Y4SbTe3 (Cmmm)

Y4SbTe3 was modelled from Y4IrTe3 (Cmmm) by rearranging the Te and Ir atoms into a pattern of space group P2/m, then replacing Ir by Sb.

How was it computed?
We optimised the atoms and lattice with plane-wave r2SCAN in VASP, keeping the symmetry. For comparison we relaxed it with PBEsol (VASP) and the machine-learned potential SevenNet-l3i5.

Computing times, on virtual CPUs of a shared Intel Xeon server
Method | k-points | One run
r2SCAN (VASP) | 6×6×9 | not given
r2SCAN (GPAW) | 6×6×9 | 12 min on 8 CPUs
PBEsol (VASP) | 6×6×9 | not given
OFR2 (VASP) | 6×6×9 | not given
SevenNet-l3i5 | n/a | under 1 s on 1 CPU
One run is the wall time to compute the 8-atom cell from scratch, at fixed geometry with those k-points, plus any analysis of its bands, orbitals and charges, which differs between methods.

The density of states is a broadened average over interpolated bands, and can be 20% or more from the value at the Fermi level itself.

Where are the atoms?
data_Y4SbTe3
_symmetry_space_group_name_H-M 'Cmmm'
_symmetry_Int_Tables_number 65
_cell_length_a 8.747
_cell_length_b 12.365
_cell_length_c 4.369
_cell_angle_alpha 90
_cell_angle_beta 90
_cell_angle_gamma 90
loop_
_atom_site_label
_atom_site_fract_x
_atom_site_fract_y
_atom_site_fract_z
Y1 0 0.244 0
Y2 0.2397 0 0.5
Te1 0.25 0.25 0.5
Te2 0 0.5 0
Sb1 0 0 0

What does the calculation predict?
Formation energy (eV/atom): r2SCAN gives −1.537, PBEsol gives −1.357, SevenNet-l3i5 gives −1.326
Volume per atom (Å³): r2SCAN gives 29.53, PBEsol gives 28.29, SevenNet-l3i5 gives 29.74
Bulk modulus (GPa): SevenNet-l3i5 gives 56
Density of states at E_F (states/eV per atom): r2SCAN gives 0.47, PBEsol gives 0.47

It has no band gap in r2SCAN, and the states at the Fermi level are mainly Y d.

What is known of its stability?
At 0 K, SevenNet-l3i5 finds it unstable, with imaginary vibration at the zone centre (down to 44i cm⁻¹).